Relaxed structures: BaSrCu2Si2

The outermost plane of Ba on both faces of a (11-20) film of BaSrCu2Si2 was replaced by Ca, Cs or La. The film has 24 atoms in its cell. They relaxed, at the in-plane lattice that an earlier step gave it.

A (11-20) film of BaSrCu2Si2, about 8 Å thick, relaxed in PBEsol:
24
Lattice="9.5057 0 0 0 7.0945 0 0 0 19.144" pbc="T T F"
Ba 0 3.547 6.295
Si 2.433 1.275 6.541
Sr 4.753 3.547 6.52
Si 7.073 5.819 6.541
Cu 7.038 0.984 6.799
Cu 2.468 6.11 6.799
Ba 0 0 8.514
Sr 4.753 0 8.544
Cu 2.475 2.33 8.562
Si 7.067 2.447 8.562
Si 2.438 4.648 8.562
Cu 7.031 4.765 8.562
Si 2.438 1.101 10.582
Cu 7.031 1.218 10.582
Ba 0 3.547 10.63
Sr 4.753 3.547 10.6
Cu 2.475 5.877 10.582
Si 7.067 5.994 10.582
Cu 2.468 2.563 12.345
Cu 7.038 4.532 12.345
Sr 4.753 0 12.624
Si 7.073 2.272 12.603
Si 2.433 4.823 12.603
Ba 0 0 12.849

A (11-20) film of BaSrCu2Si2, about 8 Å thick, relaxed in r2SCAN:
24
Lattice="9.5057 0 0 0 7.0945 0 0 0 19.144" pbc="T T F"
Ba 0 3.547 6.182
Sr 4.753 3.547 6.437
Si 2.453 1.271 6.49
Si 7.053 5.823 6.49
Cu 7.033 0.988 6.773
Cu 2.472 6.107 6.773
Ba 0 0 8.506
Sr 4.753 0 8.54
Cu 2.476 2.31 8.538
Si 7.06 2.457 8.538
Si 2.445 4.637 8.538
Cu 7.03 4.785 8.538
Si 2.445 1.09 10.606
Cu 7.03 1.238 10.606
Ba 0 3.547 10.638
Sr 4.753 3.547 10.604
Cu 2.476 5.857 10.606
Si 7.06 6.004 10.606
Cu 2.472 2.56 12.371
Cu 7.033 4.535 12.371
Sr 4.753 0 12.707
Si 7.053 2.276 12.654
Si 2.453 4.818 12.654
Ba 0 0 12.962

A (11-20) film of BaSrCu2Si2, about 8 Å thick, with Ca for the outermost Ba, relaxed in PBEsol:
24
Lattice="9.5057 0 0 0 7.0945 0 0 0 19.5527" pbc="T T F"
Sr 4.753 3.547 6.711
Si 2.308 1.372 6.774
Si 7.197 5.722 6.774
Ca 0 3.547 6.946
Cu 7.091 0.913 6.984
Cu 2.415 6.182 6.984
Ba 0 0 8.733
Sr 4.753 0 8.72
Si 7.071 2.405 8.738
Si 2.434 4.69 8.738
Cu 2.467 2.377 8.797
Cu 7.038 4.718 8.797
Si 2.434 1.143 10.815
Cu 7.038 1.17 10.756
Ba 0 3.547 10.82
Sr 4.753 3.547 10.832
Cu 2.467 5.924 10.756
Si 7.071 5.952 10.815
Ca 0 0 12.607
Cu 2.415 2.635 12.569
Cu 7.091 4.46 12.569
Sr 4.753 0 12.842
Si 7.197 2.175 12.779
Si 2.308 4.919 12.779

A (11-20) film of BaSrCu2Si2, about 8 Å thick, with Ca for the outermost Ba, relaxed in r2SCAN:
24
Lattice="9.5057 0 0 0 7.0945 0 0 0 19.5527" pbc="T T F"
Sr 4.753 3.547 6.613
Si 2.323 1.384 6.723
Si 7.183 5.71 6.723
Ca 0 3.547 6.872
Cu 7.075 0.906 6.955
Cu 2.43 6.188 6.955
Ba 0 0 8.715
Sr 4.753 0 8.715
Si 7.071 2.417 8.707
Si 2.434 4.678 8.707
Cu 2.465 2.359 8.779
Cu 7.04 4.735 8.779
Si 2.434 1.13 10.846
Cu 7.04 1.188 10.774
Ba 0 3.547 10.838
Sr 4.753 3.547 10.838
Cu 2.465 5.906 10.774
Si 7.071 5.964 10.846
Cu 2.43 2.641 12.597
Cu 7.075 4.453 12.597
Ca 0 0 12.681
Si 7.183 2.163 12.83
Si 2.323 4.932 12.83
Sr 4.753 0 12.94

A (11-20) film of BaSrCu2Si2, about 8 Å thick, with Cs for the outermost Ba, relaxed in PBEsol:
24
Lattice="9.5057 0 0 0 7.0945 0 0 0 19.5527" pbc="T T F"
Cs 0 3.547 5.837
Si 2.589 1.171 6.758
Sr 4.753 3.547 6.786
Si 6.916 5.924 6.758
Cu 6.955 1.063 7.044
Cu 2.55 6.031 7.044
Ba 0 0 8.662
Cu 2.479 2.318 8.704
Cu 7.027 4.776 8.704
Sr 4.753 0 8.802
Si 7.057 2.471 8.851
Si 2.448 4.624 8.851
Si 2.448 1.077 10.701
Si 7.057 6.018 10.701
Cu 7.027 1.229 10.849
Sr 4.753 3.547 10.751
Cu 2.479 5.865 10.849
Ba 0 3.547 10.89
Cu 2.55 2.484 12.508
Cu 6.955 4.61 12.508
Sr 4.753 0 12.767
Si 6.916 2.376 12.794
Si 2.589 4.718 12.794
Cs 0 0 13.716

A (11-20) film of BaSrCu2Si2, about 8 Å thick, with Cs for the outermost Ba, relaxed in r2SCAN:
24
Lattice="9.5057 0 0 0 7.0945 0 0 0 19.5527" pbc="T T F"
Cs 0 3.547 5.646
Si 2.588 1.164 6.712
Sr 4.753 3.547 6.718
Si 6.918 5.931 6.712
Cu 6.986 1.069 7.012
Cu 2.52 6.026 7.012
Ba 0 0 8.664
Cu 2.486 2.302 8.68
Cu 7.019 4.792 8.68
Sr 4.753 0 8.786
Si 7.044 2.477 8.829
Si 2.462 4.617 8.829
Si 2.462 1.07 10.723
Si 7.044 6.024 10.723
Sr 4.753 3.547 10.766
Cu 7.019 1.245 10.873
Ba 0 3.547 10.889
Cu 2.486 5.849 10.873
Cu 2.52 2.479 12.541
Cu 6.986 4.616 12.541
Sr 4.753 0 12.835
Si 6.918 2.384 12.84
Si 2.588 4.711 12.84
Cs 0 0 13.906

A (11-20) film of BaSrCu2Si2, about 8 Å thick, with La for the outermost Ba, relaxed in PBEsol:
24
Lattice="9.5057 0 0 0 7.0945 0 0 0 19.5527" pbc="T T F"
Sr 4.753 3.547 6.65
Si 2.262 1.447 6.733
Si 7.244 5.647 6.733
La 0 3.547 6.832
Cu 7.098 0.851 6.976
Cu 2.408 6.244 6.976
Ba 0 0 8.723
Sr 4.753 0 8.734
Si 7.119 2.427 8.655
Si 2.386 4.667 8.655
Cu 2.423 2.344 8.855
Cu 7.083 4.751 8.855
Cu 7.083 1.203 10.697
Cu 2.423 5.891 10.697
Ba 0 3.547 10.83
Sr 4.753 3.547 10.819
Si 2.386 1.12 10.898
Si 7.119 5.975 10.898
Cu 2.408 2.697 12.577
Cu 7.098 4.398 12.577
La 0 0 12.721
Si 7.244 2.1 12.82
Si 2.262 4.994 12.82
Sr 4.753 0 12.903

A (11-20) film of BaSrCu2Si2, about 8 Å thick, with La for the outermost Ba, relaxed in r2SCAN:
24
Lattice="9.5057 0 0 0 7.0945 0 0 0 19.5527" pbc="T T F"
Sr 4.753 3.547 6.549
Si 2.28 1.446 6.679
La 0 3.547 6.737
Si 7.226 5.649 6.679
Cu 7.086 0.854 6.947
Cu 2.42 6.24 6.947
Si 7.112 2.44 8.628
Si 2.394 4.655 8.628
Ba 0 0 8.715
Sr 4.753 0 8.725
Cu 2.43 2.323 8.833
Cu 7.076 4.772 8.833
Cu 7.076 1.224 10.72
Cu 2.43 5.87 10.72
Ba 0 3.547 10.838
Sr 4.753 3.547 10.827
Si 2.394 1.107 10.925
Si 7.112 5.987 10.925
Cu 2.42 2.693 12.605
Cu 7.086 4.401 12.605
La 0 0 12.816
Si 7.226 2.102 12.874
Si 2.28 4.993 12.874
Sr 4.753 0 13.004
